Relaxed structures: Sb4SSe3Te2

Biaxial strain was applied to Sb4SSe3Te2 in the (0001) plane. Positive strain is tensile. Indices refer to the conventional cell of the ordered crystal (R3m). The atoms and the rest of the lattice relaxed, so that the only stress is the imposed one.

Sb4SSe3Te2 (R3m), relaxed in HSE06+D3 (VASP):
{"group": "R3m", "cell": {"a": 4.067, "c": 59.1}, "sites": [["S", "3a", 0, 0, 0.61], ["Sb", "3a", 0, 0, 0.196], ["Sb", "3a", 0, 0, 0.2987], ["Sb", "3a", 0, 0, 0.7018], ["Sb", "3a", 0, 0, 0.8006], ["Se", "3a", 0, 0, 0.1086], ["Se", "3a", 0, 0, 0.3938], ["Se", "3a", 0, 0, 0.498], ["Te", "3a", 0, 0, 0.8925], ["Te", "3a", 0, 0, 0.9999]]}

Sb4SSe3Te2 (R3m), relaxed in rev-vdW-DF2 (VASP):
{"group": "R3m", "cell": {"a": 4.123, "c": 57.646}, "sites": [["S", "3a", 0, 0, 0.3924], ["Sb", "3a", 0, 0, 0.2004], ["Sb", "3a", 0, 0, 0.2969], ["Sb", "3a", 0, 0, 0.7024], ["Sb", "3a", 0, 0, 0.803], ["Se", "3a", 0, 0, 0.5021], ["Se", "3a", 0, 0, 0.6036], ["Se", "3a", 0, 0, 0.8938], ["Te", "3a", 0, 0, 0.0002], ["Te", "3a", 0, 0, 0.1052]]}

Sb4SSe3Te2 (R3m), -1% biaxial strain in the (0001) plane, relaxed in HSE06+D3 (VASP):
{"group": "R3m", "cell": {"a": 4.026, "c": 59.724}, "sites": [["S", "3a", 0, 0, 0.39], ["Sb", "3a", 0, 0, 0.1994], ["Sb", "3a", 0, 0, 0.2983], ["Sb", "3a", 0, 0, 0.7011], ["Sb", "3a", 0, 0, 0.804], ["Se", "3a", 0, 0, 0.502], ["Se", "3a", 0, 0, 0.6062], ["Se", "3a", 0, 0, 0.8914], ["Te", "3a", 0, 0, 0], ["Te", "3a", 0, 0, 0.1076]]}

Sb4SSe3Te2 (R3m), -1% biaxial strain in the (0001) plane, relaxed in rev-vdW-DF2 (VASP):
{"group": "R3m", "cell": {"a": 4.082, "c": 58.29}, "sites": [["S", "3a", 0, 0, 0.3923], ["Sb", "3a", 0, 0, 0.2004], ["Sb", "3a", 0, 0, 0.297], ["Sb", "3a", 0, 0, 0.7023], ["Sb", "3a", 0, 0, 0.803], ["Se", "3a", 0, 0, 0.5021], ["Se", "3a", 0, 0, 0.6037], ["Se", "3a", 0, 0, 0.8937], ["Te", "3a", 0, 0, 0.0001], ["Te", "3a", 0, 0, 0.1053]]}

Sb4SSe3Te2 (R3m), -1% biaxial strain in the (0001) plane, relaxed in r2SCAN+D3(BJ) (VASP):
{"group": "R3m", "cell": {"a": 4.047, "c": 59.165}, "sites": [["S", "3a", 0, 0, 0.3909], ["Sb", "3a", 0, 0, 0.1997], ["Sb", "3a", 0, 0, 0.2979], ["Sb", "3a", 0, 0, 0.7016], ["Sb", "3a", 0, 0, 0.8036], ["Se", "3a", 0, 0, 0.502], ["Se", "3a", 0, 0, 0.6054], ["Se", "3a", 0, 0, 0.8921], ["Te", "3a", 0, 0, 0.0001], ["Te", "3a", 0, 0, 0.1067]]}

Sb4SSe3Te2 (R3m), -2% biaxial strain in the (0001) plane, relaxed in HSE06+D3 (VASP):
{"group": "R3m", "cell": {"a": 3.985, "c": 60.31}, "sites": [["S", "3a", 0, 0, 0.61], ["Sb", "3a", 0, 0, 0.196], ["Sb", "3a", 0, 0, 0.299], ["Sb", "3a", 0, 0, 0.7016], ["Sb", "3a", 0, 0, 0.8007], ["Se", "3a", 0, 0, 0.1086], ["Se", "3a", 0, 0, 0.3938], ["Se", "3a", 0, 0, 0.498], ["Te", "3a", 0, 0, 0.8924], ["Te", "3a", 0, 0, 0.9999]]}

Sb4SSe3Te2 (R3m), -2% biaxial strain in the (0001) plane, relaxed in rev-vdW-DF2 (VASP):
{"group": "R3m", "cell": {"a": 4.041, "c": 58.936}, "sites": [["S", "3a", 0, 0, 0.3923], ["Sb", "3a", 0, 0, 0.2003], ["Sb", "3a", 0, 0, 0.2972], ["Sb", "3a", 0, 0, 0.7022], ["Sb", "3a", 0, 0, 0.8031], ["Se", "3a", 0, 0, 0.5021], ["Se", "3a", 0, 0, 0.6038], ["Se", "3a", 0, 0, 0.8937], ["Te", "3a", 0, 0, 0.0001], ["Te", "3a", 0, 0, 0.1054]]}

Sb4SSe3Te2 (R3m), -2% biaxial strain in the (0001) plane, relaxed in r2SCAN+D3(BJ) (VASP):
{"group": "R3m", "cell": {"a": 4.006, "c": 59.776}, "sites": [["S", "3a", 0, 0, 0.6091], ["Sb", "3a", 0, 0, 0.1964], ["Sb", "3a", 0, 0, 0.2985], ["Sb", "3a", 0, 0, 0.702], ["Sb", "3a", 0, 0, 0.8004], ["Se", "3a", 0, 0, 0.1079], ["Se", "3a", 0, 0, 0.3945], ["Se", "3a", 0, 0, 0.4981], ["Te", "3a", 0, 0, 0.8933], ["Te", "3a", 0, 0, 0.9998]]}

Sb4SSe3Te2 (R3m), -3% biaxial strain in the (0001) plane, relaxed in HSE06+D3 (VASP):
{"group": "R3m", "cell": {"a": 3.945, "c": 60.825}, "sites": [["S", "3a", 0, 0, 0.3902], ["Sb", "3a", 0, 0, 0.1992], ["Sb", "3a", 0, 0, 0.2985], ["Sb", "3a", 0, 0, 0.701], ["Sb", "3a", 0, 0, 0.8039], ["Se", "3a", 0, 0, 0.5019], ["Se", "3a", 0, 0, 0.6062], ["Se", "3a", 0, 0, 0.8914], ["Te", "3a", 0, 0, 0.0001], ["Te", "3a", 0, 0, 0.1075]]}

Sb4SSe3Te2 (R3m), -3% biaxial strain in the (0001) plane, relaxed in rev-vdW-DF2 (VASP):
{"group": "R3m", "cell": {"a": 3.999, "c": 59.563}, "sites": [["S", "3a", 0, 0, 0.3923], ["Sb", "3a", 0, 0, 0.2002], ["Sb", "3a", 0, 0, 0.2973], ["Sb", "3a", 0, 0, 0.7021], ["Sb", "3a", 0, 0, 0.8031], ["Se", "3a", 0, 0, 0.502], ["Se", "3a", 0, 0, 0.6039], ["Se", "3a", 0, 0, 0.8936], ["Te", "3a", 0, 0, 0.0001], ["Te", "3a", 0, 0, 0.1054]]}

Sb4SSe3Te2 (R3m), -3% biaxial strain in the (0001) plane, relaxed in r2SCAN+D3(BJ) (VASP):
{"group": "R3m", "cell": {"a": 3.965, "c": 60.365}, "sites": [["S", "3a", 0, 0, 0.3909], ["Sb", "3a", 0, 0, 0.1995], ["Sb", "3a", 0, 0, 0.2981], ["Sb", "3a", 0, 0, 0.7014], ["Sb", "3a", 0, 0, 0.8036], ["Se", "3a", 0, 0, 0.5019], ["Se", "3a", 0, 0, 0.6055], ["Se", "3a", 0, 0, 0.8921], ["Te", "3a", 0, 0, 0.0001], ["Te", "3a", 0, 0, 0.1067]]}

Sb4SSe3Te2 (R3m), -3% biaxial strain in the (0001) plane, other dimensions held, relaxed in HSE06+D3 (VASP):
{"group": "R3m", "cell": {"a": 3.945, "c": 59.093}, "sites": [["S", "3a", 0, 0, 0.3915], ["Sb", "3a", 0, 0, 0.1998], ["Sb", "3a", 0, 0, 0.2978], ["Sb", "3a", 0, 0, 0.7018], ["Sb", "3a", 0, 0, 0.8033], ["Se", "3a", 0, 0, 0.5019], ["Se", "3a", 0, 0, 0.6049], ["Se", "3a", 0, 0, 0.8927], ["Te", "3a", 0, 0, 0.0002], ["Te", "3a", 0, 0, 0.1061]]}

Sb4SSe3Te2 (R3m), -3% biaxial strain in the (0001) plane, other dimensions held, relaxed in rev-vdW-DF2 (VASP):
{"group": "R3m", "cell": {"a": 3.999, "c": 57.645}, "sites": [["S", "3a", 0, 0, 0.3937], ["Sb", "3a", 0, 0, 0.2007], ["Sb", "3a", 0, 0, 0.2967], ["Sb", "3a", 0, 0, 0.7028], ["Sb", "3a", 0, 0, 0.8024], ["Se", "3a", 0, 0, 0.5021], ["Se", "3a", 0, 0, 0.6026], ["Se", "3a", 0, 0, 0.8948], ["Te", "3a", 0, 0, 0.0003], ["Te", "3a", 0, 0, 0.104]]}

Sb4SSe3Te2 (R3m), -3% biaxial strain in the (0001) plane, other dimensions held, relaxed in r2SCAN+D3(BJ) (VASP):
{"group": "R3m", "cell": {"a": 3.965, "c": 58.541}, "sites": [["S", "3a", 0, 0, 0.3922], ["Sb", "3a", 0, 0, 0.2001], ["Sb", "3a", 0, 0, 0.2975], ["Sb", "3a", 0, 0, 0.7021], ["Sb", "3a", 0, 0, 0.803], ["Se", "3a", 0, 0, 0.502], ["Se", "3a", 0, 0, 0.6042], ["Se", "3a", 0, 0, 0.8933], ["Te", "3a", 0, 0, 0.0002], ["Te", "3a", 0, 0, 0.1054]]}
